Relaxed structures: Pd13Au3

In Pd13Au3, one Pd atom in 26 (site 1 of 7) was replaced by Fe or Zn. All runs used one cell of 32 atoms, in which the atoms and the lattice relaxed.

Pd13Au3 (Amm2), relaxed in PBEsol:
{"group": "Amm2", "cell": {"a": 7.81, "b": 7.83, "c": 7.853}, "sites": [["Au", "2b", 0.5, 0, 0.5053], ["Au", "4c", 0.2481, 0, 0.2511], ["Pd", "2a", 0, 0, 0], ["Pd", "2a", 0, 0, 0.505], ["Pd", "2b", 0.5, 0, 0], ["Pd", "4c", 0.2487, 0, 0.7535], ["Pd", "4d", 0, 0.2469, 0.7523], ["Pd", "4e", 0.5, 0.2479, 0.753], ["Pd", "8f", 0.2483, 0.2488, 0.0022]]}

Fe substituting for Pd (site 1 of 7) in Pd13Au3 (Amm2), 1 in 26, spin-polarized, relaxed in PBEsol:
{"group": "Imm2", "cell": {"a": 7.842, "b": 15.536, "c": 7.849}, "sites": [["Au", "4d", 0, 0.1233, 0.751], ["Au", "4d", 0, 0.2498, 0.4943], ["Au", "4d", 0, 0.3766, 0.7477], ["Fe", "2a", 0, 0, 0.0069], ["Pd", "2a", 0, 0, 0.4954], ["Pd", "2b", 0, 0.5, 0.0006], ["Pd", "2b", 0, 0.5, 0.4948], ["Pd", "4c", 0.244, 0, 0.2439], ["Pd", "4c", 0.2493, 0, 0.7514], ["Pd", "4d", 0, 0.1227, 0.2425], ["Pd", "4d", 0, 0.2513, 0.9999], ["Pd", "4d", 0, 0.3764, 0.2478], ["Pd", "8e", 0.2451, 0.1228, 0.9975], ["Pd", "8e", 0.2479, 0.2499, 0.2468], ["Pd", "8e", 0.2495, 0.3769, 0.9975]]}

Fe substituting for Pd (site 1 of 7) in Pd13Au3 (Amm2), 1 in 26, spin-polarized, relaxed in r2SCAN (doubtful):
{"group": "Imm2", "cell": {"a": 7.894, "b": 15.724, "c": 7.918}, "sites": [["Au", "4d", 0, 0.1238, 0.7505], ["Au", "4d", 0, 0.25, 0.494], ["Au", "4d", 0, 0.3769, 0.7476], ["Fe", "2a", 0, 0, 0.0078], ["Pd", "2a", 0, 0, 0.4958], ["Pd", "2b", 0, 0.5, 0.0008], ["Pd", "2b", 0, 0.5, 0.4945], ["Pd", "4c", 0.2429, 0, 0.2434], ["Pd", "4c", 0.2481, 0, 0.7523], ["Pd", "4d", 0, 0.1229, 0.2426], ["Pd", "4d", 0, 0.2515, 0.9999], ["Pd", "4d", 0, 0.3766, 0.248], ["Pd", "8e", 0.2444, 0.1225, 0.9974], ["Pd", "8e", 0.2479, 0.2497, 0.2466], ["Pd", "8e", 0.2494, 0.3771, 0.9976]]}

Fe substituting for Pd (site 1 of 7) in Pd13Au3 (Amm2), 1 in 26, spin-polarized, relaxed in HSE06 (doubtful):
{"group": "Imm2", "cell": {"a": 7.944, "b": 15.54, "c": 7.987}, "sites": [["Au", "4d", 0, 0.1261, 0.7499], ["Au", "4d", 0, 0.2507, 0.4941], ["Au", "4d", 0, 0.3778, 0.7467], ["Fe", "2a", 0, 0, 0.0074], ["Pd", "2a", 0, 0, 0.4979], ["Pd", "2b", 0, 0.5, 0.0026], ["Pd", "2b", 0, 0.5, 0.4909], ["Pd", "4c", 0.2409, 0, 0.2439], ["Pd", "4c", 0.2446, 0, 0.7526], ["Pd", "4d", 0, 0.1228, 0.2434], ["Pd", "4d", 0, 0.2526, 0.0004], ["Pd", "4d", 0, 0.3764, 0.2477], ["Pd", "8e", 0.2442, 0.121, 0.9966], ["Pd", "8e", 0.2471, 0.2485, 0.2468], ["Pd", "8e", 0.2487, 0.3783, 0.998]]}

Zn substituting for Pd (site 1 of 7) in Pd13Au3 (Amm2), 1 in 26, relaxed in PBEsol:
{"group": "Imm2", "cell": {"a": 7.856, "b": 15.509, "c": 7.859}, "sites": [["Au", "4d", 0, 0.1232, 0.7511], ["Au", "4d", 0, 0.2495, 0.4947], ["Au", "4d", 0, 0.3763, 0.7479], ["Pd", "2a", 0, 0, 0.4953], ["Pd", "2b", 0, 0.5, 0.0001], ["Pd", "2b", 0, 0.5, 0.4951], ["Pd", "4c", 0.2451, 0, 0.2451], ["Pd", "4c", 0.2486, 0.5, 0.2503], ["Pd", "4d", 0, 0.1232, 0.2434], ["Pd", "4d", 0, 0.2511, 0.9998], ["Pd", "4d", 0, 0.3761, 0.2477], ["Pd", "8e", 0.2465, 0.1233, 0.9977], ["Pd", "8e", 0.2477, 0.2499, 0.2469], ["Pd", "8e", 0.2494, 0.3768, 0.9976], ["Zn", "2a", 0, 0, 0.0033]]}

Zn substituting for Pd (site 1 of 7) in Pd13Au3 (Amm2), 1 in 26, relaxed in r2SCAN:
{"group": "Imm2", "cell": {"a": 7.935, "b": 15.606, "c": 7.935}, "sites": [["Au", "4d", 0, 0.1231, 0.2485], ["Au", "4d", 0, 0.2494, 0.5056], ["Au", "4d", 0, 0.3765, 0.2523], ["Pd", "2a", 0, 0, 0.5045], ["Pd", "2b", 0, 0.5, 0.505], ["Pd", "2b", 0, 0.5, 0.9997], ["Pd", "4c", 0.2446, 0, 0.7557], ["Pd", "4c", 0.2489, 0.5, 0.7489], ["Pd", "4d", 0, 0.1231, 0.7571], ["Pd", "4d", 0, 0.2515, 0.0002], ["Pd", "4d", 0, 0.3761, 0.752], ["Pd", "8e", 0.2459, 0.1232, 0.0024], ["Pd", "8e", 0.2477, 0.2499, 0.7532], ["Pd", "8e", 0.2495, 0.3771, 0.0024], ["Zn", "2a", 0, 0, 0.9957]]}

Zn substituting for Pd (site 1 of 7) in Pd13Au3 (Amm2), 1 in 26, relaxed in HSE06:
{"group": "Imm2", "cell": {"a": 7.985, "b": 15.31, "c": 8.056}, "sites": [["Au", "4d", 0, 0.124, 0.7518], ["Au", "4d", 0, 0.2483, 0.4955], ["Au", "4d", 0, 0.3769, 0.7459], ["Pd", "2a", 0, 0, 0.4972], ["Pd", "2b", 0, 0.5, 0.4949], ["Pd", "2b", 0, 0.5, 0.9999], ["Pd", "4c", 0.2429, 0, 0.2411], ["Pd", "4c", 0.2484, 0.5, 0.2536], ["Pd", "4d", 0, 0.1234, 0.2429], ["Pd", "4d", 0, 0.2535, 0.9987], ["Pd", "4d", 0, 0.3755, 0.2495], ["Pd", "8e", 0.2451, 0.1242, 0.9971], ["Pd", "8e", 0.2465, 0.2494, 0.2472], ["Pd", "8e", 0.2488, 0.3784, 0.9978], ["Zn", "2a", 0, 0, 0.0038]]}
